AgLiCuS2 (I-4m2)

AgLiCuS2 was built from KLiZnS2 (I-4m2) by replacing K by Ag, then replacing Zn by Cu.

Method
VASP relaxed the cell in PBEsol, with PBE PAW potentials (Li_sv, S, Cu, Ag), a 520 eV cutoff, Gaussian smearing of 0.1 eV. A copy was also relaxed with the machine-learned potential SevenNet-0.

Computing times, on virtual CPUs of a shared server
Method | k-points | One run
PBEsol (VASP) | 10×10×10 | 1.7 min on 1 CPU
SCAN (VASP) | 10×10×10 | 8.7 min on 2 CPUs
SevenNet-0 | n/a | under 1 s on 1 CPU
One run is the wall time to compute the 5-atom cell from scratch, at fixed geometry with those k-points, plus any analysis of its bands, orbitals and charges, which differs between methods.

A machine-learned potential finds that this structure, once disturbed, distorts and gains at least 158 meV per atom. The density of states is a broadened average over interpolated bands, and can be 20% or more from the value at the Fermi level itself. The formation energy's elemental references include the S8 molecule.

Structure
The crystal is tetragonal (I-4m2). Its primitive cell in POSCAR format:
AgLiCuS2
1.0
-3.6377 0 0
0 3.6377 0
1.8189 -1.8189 -5.885
Li S Ag Cu
1 2 1 1
Direct
0.75 0.25 0.5
0.3699 0.3699 0.7397
0.6301 0.6301 0.2603
0 0 0
0.25 0.75 0.5

Properties
Property | PBEsol | SevenNet-0
Formation energy (eV/atom) | −0.270 | −0.301
Volume per atom (Å³) | 15.58 | 16.51
Density of states at E_F (states/eV per atom) | 0.55 | n/a

It has no band gap in PBEsol, and the states at the Fermi level are mainly S p and Cu d.

Stability
At 0 K, SevenNet-0 finds it unstable, with imaginary vibration at the zone centre (down to 31i cm⁻¹).